Crystal record: NbPbSi2Ge4 (Pm)

This crystal was derived from SnSiGe2 (Cm; itself made from SiGe by substitution) by making a 2 + 2 superlattice of Sn and Pb (100) planes ({111} on the underlying cubic axes), then replacing Sn by Nb.

How was it computed?
We optimised the atoms and lattice with plane-wave PBE in GPAW, keeping the symmetry. We then ran r2SCAN (VASP) on the result. For comparison we relaxed it with the machine-learned potential SevenNet-l3i5.

Computing times, on virtual CPUs of a shared server
Method | k-points | One run
PBE (GPAW) | 7×4×2 | 2.4 min on 8 CPUs
r2SCAN (VASP) | 7×4×2 | not given
SevenNet-l3i5 | n/a | under 1 s on 1 CPU
One run is the wall time to compute the 16-atom cell from scratch, at fixed geometry with those k-points, plus any analysis of its bands, orbitals and charges, which differs between methods.

An atom moved by 1.6 Å as the cell relaxed, so its bonds may not be those that it was built with. The cell's proportions changed by 40% as it relaxed. The density of states is a broadened average over interpolated bands, and can be 20% or more from the value at the Fermi level itself.

What does the calculation predict?
Property | Method and value
Formation energy (eV/atom) | PBE gives 0.200, SevenNet-l3i5 gives 0.178
Volume per atom (Å³) | PBE gives 22.25, SevenNet-l3i5 gives 21.73
Bulk modulus (GPa) | SevenNet-l3i5 gives 59
Density of states within 0.4 eV of E_F (states/eV per atom) | PBE gives 0.41, r2SCAN gives 0.36

It has no band gap in PBE.

What is known of its stability?
At 0 K, SevenNet-l3i5 finds a vibration that is very soft or unstable. In PBE it is unstable against its elements.

Where are the atoms?
The crystal is monoclinic (Pm). Its primitive cell in POSCAR format:
NbPbSi2Ge4
1.0
0 -3.8667 0
-8.3025 0 -0.1792
-3.0709 0 -11.1571
Si Ge Pb Nb
4 8 2 2
Direct
0.5 0.9633 0.4794
0 0.0381 0.9544
0 0.8529 0.7313
0.5 0.7201 0.2285
0 0.7551 0.5512
0.5 0.8555 0.0106
0.5 0.262 0.4898
0 0.1536 0.1245
0 0.1502 0.7319
0.5 0.9959 0.2626
0.5 0.7183 0.8439
0 0.5464 0.3126
0.5 0.4242 0.1332
0.5 0.4383 0.7473
0 0.4273 0.5533
0 0.1988 0.3456